Computed properties of Ga12Sn3Sb6Te2S (Fmm2)

Ga12Sn3Sb6Te2S was built from Ga4SnSb2Te (I-42m) by rearranging the Sn and Te atoms into a pattern of space group Fmm2, then replacing 33.3% of the Te by S in an ordered pattern.

How was it computed?
Our DFT code relaxed the cell in PBEsol, with our DFT code's soft PAW datasets, plane waves to 420 eV, Gaussian smearing of 0.02 eV. A copy was also relaxed with the machine-learned potential MACE-MPA-0+D3(BJ) and r2SCAN (our DFT code).

Computing times, on virtual CPUs of a shared AMD EPYC server
Method | k-points | One run
PBEsol (our DFT code) | 3×3×3 | 1.7 min on 2 CPUs
r2SCAN (our DFT code) | 3×3×3 | 76 s on 2 CPUs
PBE0 (our DFT code) | 2×2×2 | 93 s on 4 CPUs
HSE06 (our DFT code) | 2×2×2 | 88 s on 4 CPUs
MACE-MPA-0+D3(BJ) | n/a | under 1 s on 1 CPU
One run is the wall time to compute the 24-atom cell from scratch, at fixed geometry with those k-points, plus any analysis of its bands, orbitals and charges, which differs between methods. Semilocal runs correct the energies, forces and stresses of PBE0 (our DFT code) and HSE06 (our DFT code) for a coarse k-mesh, and a single run's time leaves them out.

The formation energy's elemental references include the S8 molecule. A review of the runs doubts the shear modulus from PBEsol (our DFT code), as the smearing may have much effect on the result.

Where are the atoms?
data_Ga12Sn3Sb6Te2S
_symmetry_space_group_name_H-M 'Fmm2'
_symmetry_Int_Tables_number 42
_cell_length_a 8.619
_cell_length_b 25.781
_cell_length_c 12.221
_cell_angle_alpha 90
_cell_angle_beta 90
_cell_angle_gamma 90
loop_
_atom_site_label
_atom_site_fract_x
_atom_site_fract_y
_atom_site_fract_z
Ga1 0.2646 0.1658 0.4539
Ga2 0.251 0 0.439
Ga3 0 0.2463 0.2014
Ga4 0 0.0733 0.1928
Ga5 0 0.4137 0.208
Sn1 0 0.329 0.3226
S1 0 0 0.323
Sb1 0.25 0.25 0.0771
Sb2 0.2611 0.0809 0.0749
Te1 0 0.1582 0.3278
Sn2 0 0 0.8155

What does the calculation predict?
Property | PBEsol | MACE-MPA-0+D3(BJ) | r2SCAN
Formation energy (eV/atom) | −0.106 | −0.113 | −0.195
Volume per atom (Å³) | 28.29 | 28.28 | 28.67
Bulk modulus (GPa) | 47 | 49 | 48
Shear modulus (GPa) | 26 | 19 | 29

It has no band gap in PBEsol. TM in the program VASP has no result, as its relaxation didn't settle in 14 steps.

What is known of its stability?
At 0 K, PBEsol finds no imaginary vibration at the zone centre.